Monoclinic La3LuN2Se2F2 from first principles

La3LuN2Se2F2 was built from La2NSeF (C2/m) by replacing 25% of the La by Lu in an ordered pattern.

How was it computed?
The DFT code relaxed the cell in r2SCAN, with the DFT code's soft PAW datasets, plane waves to 500 eV, Gaussian smearing of 0.02 eV. That geometry also served for the hybrid HSE06. A copy was also relaxed with PBEsol.

Computing times, on virtual CPUs of a shared AMD EPYC server
Method | k-points | One run
r2SCAN | 6×6×6 | 4 min on 1 CPU
PBEsol | 6×6×6 | 2 min on 1 CPU
r2SCAN+SOC | 6×6×6 | 3.7 min on 4 CPUs
HSE06 | 3×3×3 | 2.1 min on 1 CPU
HSE12 | 3×3×3 | 2.1 min on 1 CPU
One run is the wall time to compute the 10-atom cell from scratch, at fixed geometry with those k-points, plus any analysis of its bands, orbitals and charges, which differs between methods.

Where are the atoms?
The crystal is monoclinic (Cm). Its primitive cell in extended XYZ format, in Å:
10
Lattice="0 -3.9784 0 -6.8658 1.9892 0.0315 -0.9059 1.9892 -7.7972" pbc="T T T"
N -6.361 0 -1.389
N -1.429 0 -6.357
F -4.276 -1.989 -0.552
F -3.393 1.989 -7.01
Se -5.815 0 -4.907
Se -2.213 0 -3.012
Lu -1.797 -1.989 -5.301
La -5.791 1.989 -2.569
La -1.693 -1.989 -0.614
La -6.09 1.989 -7.116

Lu has 1 F at 2.34, 2 N at 2.28 and 3 Se at 2.87 to 3.06 Å.

What does the calculation predict?
Property | r2SCAN | HSE06 | PBEsol
Band gap (eV) | 2.04 | 2.68 | 1.65
Formation energy (eV/atom) | −2.635 | n/a | −2.375
Volume per atom (Å³) | 21.31 | n/a | 20.75
Mean static permittivity | 17.7 | n/a | 16.7
Bulk modulus (GPa) | n/a | n/a | 63
Harmonic-mean electron mass (m_e) | 0.686 | n/a | 0.585

In r2SCAN the gap is indirect; the valence edge is mainly N p.

What is known of its stability?
At 0 K, r2SCAN finds no imaginary vibration at the zone centre. Its r2SCAN energy of mixing from La2NSeF and Lu2NSeF in the C2/m structure is +54 meV/atom.